Relaxed structures: CaRh3Sn2

In CaRh3Sn2, one Ca atom in 6 was replaced by Sr, La or Ta. All runs used one cell of 36 atoms, in which the atoms and the lattice relaxed.

CaRh3Sn2 (P6mm), relaxed in PBEsol:
{"group": "P6mm", "cell": {"a": 5.73, "c": 4.127}, "sites": [["Ca", "1a", 0, 0, 0.0126], ["Rh", "3c", 0, 0.5, 0.7983], ["Sn", "2b", "1/3", "2/3", 0.301]]}

CaRh3Sn2 (P6mm), relaxed in r2SCAN+rVV10+SOC:
{"group": "P6mm", "cell": {"a": 5.754, "c": 4.115}, "sites": [["Ca", "1a", 0, 0, 0.0178], ["Rh", "3c", 0, 0.5, 0.7973], ["Sn", "2b", "1/3", "2/3", 0.3]]}

Sr substituting for Ca in CaRh3Sn2 (P6mm), 1 in 6, relaxed in r2SCAN:
{"group": "R3m", "cell": {"a": 10.051, "c": 24.687}, "sites": [["Ca", "3a", 0, 0, 0.1672], ["Ca", "3a", 0, 0, 0.3344], ["Ca", "3a", 0, 0, 0.4994], ["Ca", "3a", 0, 0, 0.6636], ["Ca", "3a", 0, 0, 0.8258], ["Rh", "9b", 0.0031, 0.5016, 0.5342], ["Rh", "9b", 0.0053, 0.5026, 0.3669], ["Rh", "9b", 0.1669, 0.3339, 0.2], ["Rh", "9b", 0.1676, 0.3352, 0.3679], ["Rh", "9b", 0.168, 0.3359, 0.5342], ["Rh", "9b", 0.1684, 0.3369, 0.0338], ["Sn", "18c", 0.0006, 0.3367, 0.9501], ["Sn", "18c", 0.001, 0.3342, 0.7835], ["Sr", "3a", 0, 0, 0.9875]]}

Sr substituting for Ca in CaRh3Sn2 (P6mm), 1 in 6, relaxed in PBEsol:
{"group": "R3m", "cell": {"a": 9.954, "c": 24.7}, "sites": [["Ca", "3a", 0, 0, 0.1663], ["Ca", "3a", 0, 0, 0.3338], ["Ca", "3a", 0, 0, 0.4987], ["Ca", "3a", 0, 0, 0.6625], ["Ca", "3a", 0, 0, 0.8244], ["Rh", "9b", 0.0036, 0.5018, 0.5343], ["Rh", "9b", 0.0046, 0.5023, 0.3672], ["Rh", "9b", 0.167, 0.3339, 0.2003], ["Rh", "9b", 0.1678, 0.3355, 0.3681], ["Rh", "9b", 0.1679, 0.3359, 0.034], ["Rh", "9b", 0.1681, 0.3363, 0.5344], ["Sn", "18c", 0.0002, 0.3325, 0.1171], ["Sn", "18c", 0.0006, 0.3366, 0.9503], ["Sr", "3a", 0, 0, 0.9858]]}

Sr substituting for Ca in CaRh3Sn2 (P6mm), 1 in 6, relaxed in r2SCAN+rVV10+SOC:
{"group": "R3m", "cell": {"a": 10.0, "c": 24.62}, "sites": [["Ca", "3a", 0, 0, 0.1652], ["Ca", "3a", 0, 0, 0.3327], ["Ca", "3a", 0, 0, 0.4974], ["Ca", "3a", 0, 0, 0.6614], ["Ca", "3a", 0, 0, 0.8236], ["Rh", "9b", 0.0033, 0.5017, 0.5346], ["Rh", "9b", 0.005, 0.5025, 0.3673], ["Rh", "9b", 0.167, 0.334, 0.2005], ["Rh", "9b", 0.1677, 0.3354, 0.3683], ["Rh", "9b", 0.168, 0.336, 0.5346], ["Rh", "9b", 0.1682, 0.3364, 0.0342], ["Sn", "18c", 0, 0.3323, 0.1173], ["Sn", "18c", 0.0006, 0.3368, 0.9505], ["Sr", "3a", 0, 0, 0.9851]]}

La substituting for Ca in CaRh3Sn2 (P6mm), 1 in 6, relaxed in r2SCAN:
{"group": "R3m", "cell": {"a": 10.021, "c": 24.812}, "sites": [["Ca", "3a", 0, 0, 0.169], ["Ca", "3a", 0, 0, 0.3365], ["Ca", "3a", 0, 0, 0.5021], ["Ca", "3a", 0, 0, 0.6664], ["Ca", "3a", 0, 0, 0.8288], ["La", "3a", 0, 0, 0.9933], ["Rh", "9b", 0.0038, 0.5019, 0.5338], ["Rh", "9b", 0.0045, 0.5023, 0.6997], ["Rh", "9b", 0.1668, 0.3337, 0.1992], ["Rh", "9b", 0.1673, 0.3345, 0.3673], ["Rh", "9b", 0.1683, 0.3366, 0.6995], ["Rh", "9b", 0.1685, 0.3369, 0.5339], ["Sn", "18c", 0.0003, 0.3335, 0.7831], ["Sn", "18c", 0.0005, 0.3379, 0.9492]]}

La substituting for Ca in CaRh3Sn2 (P6mm), 1 in 6, relaxed in PBEsol:
{"group": "R3m", "cell": {"a": 9.929, "c": 24.807}, "sites": [["Ca", "3a", 0, 0, 0.1673], ["Ca", "3a", 0, 0, 0.3356], ["Ca", "3a", 0, 0, 0.5014], ["Ca", "3a", 0, 0, 0.6657], ["Ca", "3a", 0, 0, 0.8279], ["La", "3a", 0, 0, 0.9919], ["Rh", "9b", 0.0039, 0.502, 0.5339], ["Rh", "9b", 0.0053, 0.5026, 0.6999], ["Rh", "9b", 0.1667, 0.3335, 0.1995], ["Rh", "9b", 0.1673, 0.3346, 0.3675], ["Rh", "9b", 0.1686, 0.3372, 0.5341], ["Rh", "9b", 0.1687, 0.3374, 0.6998], ["Sn", "18c", 0.0001, 0.3335, 0.7833], ["Sn", "18c", 0.0005, 0.3377, 0.9495]]}

La substituting for Ca in CaRh3Sn2 (P6mm), 1 in 6, relaxed in r2SCAN+rVV10+SOC:
{"group": "R3m", "cell": {"a": 9.974, "c": 24.734}, "sites": [["Ca", "3a", 0, 0, 0.1669], ["Ca", "3a", 0, 0, 0.3346], ["Ca", "3a", 0, 0, 0.5002], ["Ca", "3a", 0, 0, 0.6644], ["Ca", "3a", 0, 0, 0.8268], ["La", "3a", 0, 0, 0.9912], ["Rh", "9b", 0.004, 0.502, 0.5342], ["Rh", "9b", 0.0044, 0.5022, 0.7001], ["Rh", "9b", 0.1668, 0.3336, 0.1996], ["Rh", "9b", 0.1673, 0.3347, 0.3678], ["Rh", "9b", 0.1682, 0.3364, 0.6999], ["Rh", "9b", 0.1686, 0.3371, 0.5344], ["Sn", "18c", 0.0004, 0.3336, 0.7834], ["Sn", "18c", 0.0005, 0.3381, 0.9496]]}

Ta substituting for Ca in CaRh3Sn2 (P6mm), 1 in 6, relaxed in r2SCAN:
{"group": "R3m", "cell": {"a": 9.919, "c": 25.045}, "sites": [["Ca", "3a", 0, 0, 0.1575], ["Ca", "3a", 0, 0, 0.3266], ["Ca", "3a", 0, 0, 0.4997], ["Ca", "3a", 0, 0, 0.6742], ["Ca", "3a", 0, 0, 0.8607], ["Rh", "9b", 0.0023, 0.5012, 0.8649], ["Rh", "9b", 0.0034, 0.5017, 0.0312], ["Rh", "9b", 0.0078, 0.5039, 0.1992], ["Rh", "9b", 0.0209, 0.5105, 0.6991], ["Rh", "9b", 0.1715, 0.3429, 0.8651], ["Rh", "9b", 0.1792, 0.3584, 0.6993], ["Sn", "18c", 0.0011, 0.3335, 0.6147], ["Sn", "18c", 0.0062, 0.336, 0.4485], ["Ta", "3a", 0, 0, 0.016]]}

Ta substituting for Ca in CaRh3Sn2 (P6mm), 1 in 6, relaxed in PBEsol:
{"group": "R3m", "cell": {"a": 9.828, "c": 25.056}, "sites": [["Ca", "3a", 0, 0, 0.1566], ["Ca", "3a", 0, 0, 0.325], ["Ca", "3a", 0, 0, 0.4971], ["Ca", "3a", 0, 0, 0.6715], ["Ca", "3a", 0, 0, 0.8601], ["Rh", "9b", 0.0021, 0.5011, 0.8652], ["Rh", "9b", 0.0035, 0.5017, 0.0314], ["Rh", "9b", 0.0089, 0.5044, 0.1995], ["Rh", "9b", 0.0198, 0.5099, 0.6995], ["Rh", "9b", 0.1718, 0.3437, 0.8654], ["Rh", "9b", 0.1784, 0.3568, 0.6995], ["Sn", "18c", 0.0015, 0.3341, 0.6149], ["Sn", "18c", 0.0064, 0.3364, 0.4488], ["Ta", "3a", 0, 0, 0.0157]]}

Ta substituting for Ca in CaRh3Sn2 (P6mm), 1 in 6, relaxed in r2SCAN+rVV10+SOC:
{"group": "R3m", "cell": {"a": 9.868, "c": 24.989}, "sites": [["Ca", "3a", 0, 0, 0.1565], ["Ca", "3a", 0, 0, 0.3247], ["Ca", "3a", 0, 0, 0.4963], ["Ca", "3a", 0, 0, 0.6714], ["Ca", "3a", 0, 0, 0.8594], ["Rh", "9b", 0.0019, 0.501, 0.8653], ["Rh", "9b", 0.0035, 0.5018, 0.0315], ["Rh", "9b", 0.0091, 0.5045, 0.1996], ["Rh", "9b", 0.0199, 0.5099, 0.6996], ["Rh", "9b", 0.1717, 0.3434, 0.8655], ["Rh", "9b", 0.1787, 0.3574, 0.6996], ["Sn", "18c", 0.0014, 0.334, 0.615], ["Sn", "18c", 0.0066, 0.3366, 0.4489], ["Ta", "3a", 0, 0, 0.0156]]}
